In3LaY2Ga3 (Amm2)

In3LaY2Ga3 was built from MgYZn (P-62m) by replacing Mg by In, then replacing Zn by Ga, then replacing 33.3% of the Y by La in an ordered pattern.

The geometry is from r2SCAN (VASP, 450 eV cutoff) under symmetry constraints. Single-point runs followed with the hybrid HSE06 (VASP). Values from PBEsol (VASP) and the machine-learned potential PET-OMAD-S follow a separate relaxation.

Computing times, on virtual CPUs of a shared Intel Xeon server
Method | k-points | One run
r2SCAN (VASP) | 5×5×8 | not given
r2SCAN (GPAW) | 5×5×8 | 3.7 min on 8 CPUs
PBEsol (VASP) | 5×5×8 | not given
SCAN (VASP) | 5×5×8 | not given
HSE06 (VASP) | 6×6×8 | not given
PET-OMAD-S | n/a | under 1 s on 1 CPU
One run is the wall time to compute the 9-atom cell from scratch, at fixed geometry with those k-points, plus any analysis of its bands, orbitals and charges, which differs between methods. HSE06 (VASP) takes its exact exchange from every second k-point along each axis.

HSE06 tends to make a metal's bands too wide and its moments too large, so a GGA is often nearer to measurement. The density of states is a broadened average over interpolated bands, and can be 20% or more from the value at the Fermi level itself.

data_In3LaY2Ga3
_symmetry_space_group_name_H-M 'Amm2'
_symmetry_Int_Tables_number 38
_cell_length_a 4.427
_cell_length_b 13.126
_cell_length_c 7.411
_cell_angle_alpha 90
_cell_angle_beta 90
_cell_angle_gamma 90
loop_
_atom_site_label
_atom_site_fract_x
_atom_site_fract_y
_atom_site_fract_z
In1 0.5 0 0.7421
In2 0.5 0.1306 0.1272
Ga1 0 0 0.9892
Ga2 0.5 0.3292 0.0027
La1 0 0 0.3976
Y1 0 0.3004 0.3057

At 0 K, PET-OMAD-S finds no imaginary vibration in a supercell of 18 atoms. Its r2SCAN energy of mixing from InYGa and InLaGa in the P-62m structure is +5 meV/atom.

Property | r2SCAN | HSE06 | PBEsol | PET-OMAD-S
Formation energy (eV/atom) | −0.625 | n/a | −0.567 | −0.565
Volume per atom (Å³) | 23.92 | n/a | 23.13 | 23.01
Bulk modulus (GPa) | n/a | n/a | n/a | 64
Density of states within 0.4 eV of E_F (states/eV per atom) | 0.53 | 0.47 | 0.57 | n/a

It has no band gap in r2SCAN. It has none in HSE06 either.